Relaxed structures: PtSeTe

In PtSeTe, one Se atom in 9 (site 2 of 3) was replaced by S or Br. All runs used one cell of 27 atoms, in which the atoms and the lattice relaxed.

S substituting for Se (site 2 of 3) in PtSeTe (Cm), 1 in 9, relaxed in PBEsol:
27
Lattice="6.0335 -5.8455 0.0936 6.0335 5.8455 0.0936 -0.6446 0 8.4577" pbc="T T T"
Pt 0.026 0 0.026
Se 8.209 -1.964 1.355
S 2.056 0 1.36
Se 8.209 1.964 1.355
Te 5.381 -3.885 1.771
Te 5.391 0 1.766
Te 5.381 3.885 1.771
Pt 7.774 -3.929 2.949
Pt 7.79 0 2.942
Pt 7.774 3.929 2.949
Te 4.14 -1.938 4.023
Te 4.14 1.938 4.023
Te 10.173 0 4.119
Se 7.405 -1.964 4.547
Se 1.349 0 4.499
Se 7.405 1.964 4.547
Pt 3.621 -3.896 5.718
Pt 3.607 0 5.727
Pt 3.621 3.896 5.718
Te 6.032 -3.903 6.849
Te 6.019 0 6.84
Te 6.032 3.903 6.849
Se 3.155 -1.958 7.321
Se 3.155 1.958 7.321
Se 9.235 0 7.428
Pt 5.382 -1.95 8.534
Pt 5.382 1.95 8.534

Br substituting for Se (site 2 of 3) in PtSeTe (Cm), 1 in 9, relaxed in PBEsol:
27
Lattice="6.0537 -5.8843 0.1079 6.0537 5.8843 0.1079 -0.6279 0 8.4663" pbc="T T T"
Br 2.296 0 1.117
Se 8.22 -1.944 1.411
Se 8.22 1.944 1.411
Te 5.432 -3.929 1.789
Te 5.442 0 1.794
Te 5.432 3.929 1.789
Pt 7.808 -3.861 3.013
Pt 7.814 0 3.009
Pt 7.808 3.861 3.013
Te 4.135 -1.976 4.052
Te 4.135 1.976 4.052
Te 10.231 0 4.153
Se 1.382 0 4.45
Se 7.416 -1.919 4.639
Se 7.416 1.919 4.639
Pt 3.626 -3.929 5.749
Pt 3.625 0 5.727
Pt 3.626 3.929 5.749
Te 6.062 0 6.833
Te 6.031 -3.912 6.866
Te 6.031 3.912 6.866
Se 3.197 -1.969 7.334
Se 3.197 1.969 7.334
Se 9.229 0 7.458
Pt 5.42 -1.962 8.569
Pt 11.436 0 8.633
Pt 5.42 1.962 8.569
